Relaxed structures: Zn2SSe

In Zn2SSe, every Zn atom was replaced by Mg or Cd. Each began in the structure of Zn2SSe, and the atoms and the lattice relaxed within its symmetry.

Zn2SSe (Pmn21), relaxed in revPBE (SIESTA):
{"group": "Pmn2_1", "cell": {"a": 4.024, "b": 6.979, "c": 6.57}, "sites": [["S", "2a", 0, 0.4226, 0.8782], ["Se", "2a", 0, 0.0885, 0.3726], ["Zn", "2a", 0, 0.0961, 0.989], ["Zn", "2a", 0, 0.4274, 0.5102]]}

Mg2SSe (Pmn21), relaxed in PBEsol (VASP):
{"group": "Pmn2_1", "cell": {"a": 4.116, "b": 7.156, "c": 6.584}, "sites": [["Mg", "2a", 0, 0.0934, 0.9863], ["Mg", "2a", 0, 0.4282, 0.5068], ["S", "2a", 0, 0.4214, 0.8807], ["Se", "2a", 0, 0.0905, 0.3761]]}

Cd2SSe (Pmn21), relaxed in PBEsol (VASP):
{"group": "Pmn2_1", "cell": {"a": 4.214, "b": 7.314, "c": 6.87}, "sites": [["Cd", "2a", 0, 0.0931, 0.9894], ["Cd", "2a", 0, 0.4265, 0.5092], ["S", "2a", 0, 0.4221, 0.8785], ["Se", "2a", 0, 0.0895, 0.3729]]}

Cd2SSe (Pmn21), relaxed in revPBE (SIESTA):
{"group": "Pmn2_1", "cell": {"a": 4.34, "b": 7.537, "c": 7.062}, "sites": [["Cd", "2a", 0, 0.0938, 0.9893], ["Cd", "2a", 0, 0.4259, 0.5088], ["S", "2a", 0, 0.4221, 0.8788], ["Se", "2a", 0, 0.0887, 0.3731]]}
